Relaxed structures: ZrTa2MoS8

In ZrTa2MoS8, a fraction x of the Ta atoms was replaced by Nb. Every composition used one cell of 12 atoms with 2 of these sites, and the atoms and the lattice relaxed.

ZrTa2MoS8 (Pmm2), spin-polarized, relaxed in rVV10 (our DFT code):
{"group": "Pmm2", "cell": {"a": 3.381, "b": 12.313, "c": 5.889}, "sites": [["Mo", "1d", 0.5, 0.5, 0.165], ["S", "2g", 0, 0.1278, 0.6761], ["S", "2g", 0, 0.3763, 0.3301], ["S", "2h", 0.5, 0.1331, 0.1569], ["S", "2h", 0.5, 0.3744, 0.8362], ["Ta", "1b", 0, 0.5, 0.6689], ["Ta", "1c", 0.5, 0, 0.8415], ["Zr", "1a", 0, 0, 0.3261]]}

ZrTa2MoS8 (Pmm2), spin-polarized, relaxed in SCAN+rVV10 (VASP) (doubtful):
{"group": "Pmm2", "cell": {"a": 3.333, "b": 12.331, "c": 5.806}, "sites": [["Mo", "1d", 0.5, 0.5, 0.1636], ["S", "2g", 0, 0.1259, 0.6785], ["S", "2g", 0, 0.3783, 0.3285], ["S", "2h", 0.5, 0.1309, 0.1564], ["S", "2h", 0.5, 0.3766, 0.8352], ["Ta", "1b", 0, 0.5, 0.6677], ["Ta", "1c", 0.5, 0, 0.8417], ["Zr", "1a", 0, 0, 0.3302]]}

ZrTa2MoS8 (Pmm2), spin-polarized, relaxed in HSE06+D3(BJ) (our DFT code):
{"group": "Pmm2", "cell": {"a": 3.288, "b": 11.853, "c": 5.741}, "sites": [["Mo", "1d", 0.5, 0.5, 0.1635], ["S", "2g", 0, 0.1305, 0.6747], ["S", "2g", 0, 0.3742, 0.3282], ["S", "2h", 0.5, 0.137, 0.1581], ["S", "2h", 0.5, 0.3713, 0.8371], ["Ta", "1b", 0, 0.5, 0.6709], ["Ta", "1c", 0.5, 0, 0.8447], ["Zr", "1a", 0, 0, 0.3247]]}

ZrTaNbMoS8 (Pmm2), spin-polarized, relaxed in rVV10 (our DFT code):
{"group": "Pmm2", "cell": {"a": 3.385, "b": 12.296, "c": 5.89}, "sites": [["Mo", "1d", 0.5, 0.5, 0.1646], ["Nb", "1c", 0.5, 0, 0.8398], ["S", "2g", 0, 0.1285, 0.6759], ["S", "2g", 0, 0.3761, 0.3296], ["S", "2h", 0.5, 0.1332, 0.1589], ["S", "2h", 0.5, 0.3743, 0.8358], ["Ta", "1b", 0, 0.5, 0.6685], ["Zr", "1a", 0, 0, 0.3268]]}

ZrTaNbMoS8 (Pmm2), spin-polarized, relaxed in r2SCAN+rVV10 (our DFT code):
{"group": "Pmm2", "cell": {"a": 3.345, "b": 12.334, "c": 5.826}, "sites": [["Mo", "1d", 0.5, 0.5, 0.1644], ["Nb", "1c", 0.5, 0, 0.8418], ["S", "2g", 0, 0.1264, 0.6749], ["S", "2g", 0, 0.3784, 0.3297], ["S", "2h", 0.5, 0.1319, 0.1588], ["S", "2h", 0.5, 0.3762, 0.8362], ["Ta", "1b", 0, 0.5, 0.6699], ["Zr", "1a", 0, 0, 0.3246]]}

ZrTaNbMoS8 (Pmm2), spin-polarized, relaxed in SCAN+rVV10 (VASP) (doubtful):
{"group": "Pmm2", "cell": {"a": 3.343, "b": 12.329, "c": 5.804}, "sites": [["Mo", "1d", 0.5, 0.5, 0.1667], ["Nb", "1c", 0.5, 0, 0.8361], ["S", "2g", 0, 0.1262, 0.675], ["S", "2g", 0, 0.3784, 0.3313], ["S", "2h", 0.5, 0.1312, 0.1559], ["S", "2h", 0.5, 0.3767, 0.8381], ["Ta", "1b", 0, 0.5, 0.6713], ["Zr", "1a", 0, 0, 0.3252]]}

ZrTaNbMoS8 (Pmm2), spin-polarized, relaxed in HSE06+D3(BJ) (our DFT code):
{"group": "Pmm2", "cell": {"a": 3.289, "b": 11.849, "c": 5.738}, "sites": [["Mo", "1d", 0.5, 0.5, 0.1639], ["Nb", "1c", 0.5, 0, 0.8423], ["S", "2g", 0, 0.1309, 0.6744], ["S", "2g", 0, 0.3742, 0.3287], ["S", "2h", 0.5, 0.1369, 0.1584], ["S", "2h", 0.5, 0.3711, 0.8376], ["Ta", "1b", 0, 0.5, 0.6715], ["Zr", "1a", 0, 0, 0.3241]]}

ZrNb2MoS8 (Pmm2), spin-polarized, relaxed in rVV10 (our DFT code) (doubtful: two programs disagree under rVV10):
{"group": "Pmm2", "cell": {"a": 3.39, "b": 12.253, "c": 5.897}, "sites": [["Mo", "1d", 0.5, 0.5, 0.1631], ["Nb", "1b", 0, 0.5, 0.6692], ["Nb", "1c", 0.5, 0, 0.84], ["S", "2g", 0, 0.1288, 0.6763], ["S", "2g", 0, 0.3761, 0.3275], ["S", "2h", 0.5, 0.1334, 0.1591], ["S", "2h", 0.5, 0.3738, 0.8373], ["Zr", "1a", 0, 0, 0.3272]]}

ZrNb2MoS8 (Pmm2), spin-polarized, relaxed in HSE06+D3(BJ) (our DFT code):
{"group": "Pmm2", "cell": {"a": 3.29, "b": 11.829, "c": 5.739}, "sites": [["Mo", "1d", 0.5, 0.5, 0.1629], ["Nb", "1b", 0, 0.5, 0.6721], ["Nb", "1c", 0.5, 0, 0.8424], ["S", "2g", 0, 0.1311, 0.6745], ["S", "2g", 0, 0.3743, 0.3276], ["S", "2h", 0.5, 0.1371, 0.1584], ["S", "2h", 0.5, 0.3711, 0.8387], ["Zr", "1a", 0, 0, 0.3243]]}
